Relaxed structures: CsMnVCl6

In CsMnVCl6, every V atom was replaced by Fe, Co or Ni. Each began in the structure of CsMnVCl6, and the atoms and the lattice relaxed within its symmetry.

CsMnFeCl6 (P312), spin-polarized, not the ground state, relaxed in HSE06:
{"group": "P312", "cell": {"a": 6.483, "c": 7.814}, "sites": [["Cl", "6l", 0.3164, 0.0335, 0.3213], ["Cs", "1c", "1/3", "2/3", 0], ["Fe", "1b", 0, 0, 0.5], ["Mn", "1f", "2/3", "1/3", 0.5]]}

CsMnCoCl6 (P312), spin-polarized, relaxed in HSE06:
{"group": "P312", "cell": {"a": 6.316, "c": 7.796}, "sites": [["Cl", "6l", 0.3002, 0.0187, 0.3314], ["Co", "1b", 0, 0, 0.5], ["Cs", "1c", "1/3", "2/3", 0], ["Mn", "1f", "2/3", "1/3", 0.5]]}
